Relaxed structures: Hf3ZrC2N2

In Hf3ZrC2N2, one N atom in 8 was replaced by O or S. All runs used one cell of 32 atoms, in which the atoms and the lattice relaxed.

Hf3ZrC2N2 (I4/mmm), relaxed in r2SCAN (VASP):
{"group": "I4/mmm", "cell": {"a": 4.593, "c": 9.177}, "sites": [["C", "4e", 0, 0, 0.2525], ["Hf", "2b", 0, 0, 0.5], ["Hf", "4d", 0, 0.5, 0.25], ["N", "4c", 0, 0.5, 0], ["Zr", "2a", 0, 0, 0]]}

Hf3ZrC2N2 (I4/mmm), relaxed in PBEsol (VASP):
{"group": "I4/mmm", "cell": {"a": 4.566, "c": 9.122}, "sites": [["C", "4e", 0, 0, 0.2521], ["Hf", "2b", 0, 0, 0.5], ["Hf", "4d", 0, 0.5, 0.25], ["N", "4c", 0, 0.5, 0], ["Zr", "2a", 0, 0, 0]]}

O substituting for N in Hf3ZrC2N2 (I4/mmm), 1 in 8, relaxed in r2SCAN (VASP):
{"group": "Fmmm", "cell": {"a": 9.187, "b": 9.194, "c": 18.347}, "sites": [["C", "16m", 0, 0.2489, 0.1232], ["C", "16n", 0.2489, 0, 0.126], ["Hf", "8d", 0.25, 0, 0.25], ["Hf", "8h", 0, 0.2407, 0.5], ["Hf", "8i", 0, 0, 0.1282], ["Hf", "8i", 0, 0, 0.3727], ["Hf", "16j", 0.25, 0.25, 0.1246], ["N", "4b", 0, 0, 0.5], ["N", "8e", 0.25, 0.25, 0], ["N", "8f", 0.25, 0.25, 0.25], ["N", "8i", 0, 0, 0.2492], ["O", "4a", 0, 0, 0], ["Zr", "8c", 0, 0.25, 0.25], ["Zr", "8g", 0.2431, 0, 0.5]]}

O substituting for N in Hf3ZrC2N2 (I4/mmm), 1 in 8, relaxed in PBEsol (VASP):
{"group": "Fmmm", "cell": {"a": 9.135, "b": 9.14, "c": 18.236}, "sites": [["C", "16m", 0, 0.2491, 0.1235], ["C", "16n", 0.2491, 0, 0.1257], ["Hf", "8d", 0.25, 0, 0.25], ["Hf", "8h", 0, 0.2417, 0.5], ["Hf", "8i", 0, 0, 0.128], ["Hf", "8i", 0, 0, 0.3728], ["Hf", "16j", 0.25, 0.25, 0.1247], ["N", "4b", 0, 0, 0.5], ["N", "8e", 0.25, 0.25, 0], ["N", "8f", 0.25, 0.25, 0.25], ["N", "8i", 0, 0, 0.2493], ["O", "4a", 0, 0, 0], ["Zr", "8c", 0, 0.25, 0.25], ["Zr", "8g", 0.2436, 0, 0.5]]}

S substituting for N in Hf3ZrC2N2 (I4/mmm), 1 in 8, relaxed in r2SCAN (VASP):
{"group": "Fmmm", "cell": {"a": 9.277, "b": 9.282, "c": 18.506}, "sites": [["C", "16m", 0, 0.2498, 0.1271], ["C", "16n", 0.25, 0, 0.3756], ["Hf", "8c", 0, 0.25, 0.25], ["Hf", "8g", 0.2333, 0, 0.5], ["Hf", "8i", 0, 0, 0.1335], ["Hf", "8i", 0, 0, 0.3715], ["Hf", "16j", 0.25, 0.25, 0.125], ["N", "4b", 0, 0, 0.5], ["N", "8e", 0.25, 0.25, 0], ["N", "8f", 0.25, 0.25, 0.25], ["N", "8i", 0, 0, 0.2511], ["S", "4a", 0, 0, 0], ["Zr", "8d", 0.25, 0, 0.25], ["Zr", "8h", 0, 0.2342, 0.5]]}

S substituting for N in Hf3ZrC2N2 (I4/mmm), 1 in 8, relaxed in PBEsol (VASP):
{"group": "Fmmm", "cell": {"a": 9.222, "b": 9.224, "c": 18.39}, "sites": [["C", "16m", 0, 0.2498, 0.1267], ["C", "16n", 0.25, 0, 0.1245], ["Hf", "8c", 0, 0.25, 0.25], ["Hf", "8g", 0.234, 0, 0.5], ["Hf", "8i", 0, 0, 0.1334], ["Hf", "8i", 0, 0, 0.3718], ["Hf", "16j", 0.25, 0.25, 0.1251], ["N", "4b", 0, 0, 0.5], ["N", "8e", 0.25, 0.25, 0], ["N", "8f", 0.25, 0.25, 0.25], ["N", "8i", 0, 0, 0.2513], ["S", "4a", 0, 0, 0], ["Zr", "8d", 0.25, 0, 0.25], ["Zr", "8h", 0, 0.2348, 0.5]]}
